Relaxed structures: LuTe

Films of LuTe were cut with (10-10) or (11-20) faces. Each has the bulk's composition, and bare surfaces. The in-plane lattice was held at the bulk's, and all atoms relaxed.

The (10-10) surface of LuTe (P63/mmc), 10.4 Å film, relaxed in PBEsol (VASP):
12
Lattice="3.9997 0 0 0 7.6376 0 0 0 22.2362" pbc="T T F"
Te 0 1.909 6.488
Lu 2 0.176 7.899
Lu 2 3.642 7.899
Te 0 5.728 8.686
Te 2 1.909 10.182
Lu 0 0 11.118
Lu 0 3.819 11.118
Te 2 5.728 12.054
Te 0 1.909 13.55
Lu 2 3.995 14.337
Lu 2 7.461 14.337
Te 0 5.728 15.748

The (11-20) surface of LuTe (P63/mmc), 10.0 Å film, relaxed in PBEsol (VASP):
20
Lattice="7.6376 0 0 0 6.9276 0 0 0 20.9988" pbc="T T F"
Te 5.728 1.27 6.315
Te 1.909 5.658 6.315
Lu 0 3.464 6.912
Lu 3.819 3.464 6.912
Lu 0 0 8.438
Lu 3.819 0 8.438
Te 1.909 2.215 8.615
Te 5.728 4.713 8.615
Te 5.728 1.159 10.499
Lu 0 3.464 10.499
Lu 3.819 3.464 10.499
Te 1.909 5.768 10.499
Te 1.909 2.215 12.384
Te 5.728 4.713 12.384
Lu 0 0 12.56
Lu 3.819 0 12.56
Lu 0 3.464 14.086
Lu 3.819 3.464 14.086
Te 5.728 1.27 14.684
Te 1.909 5.658 14.684
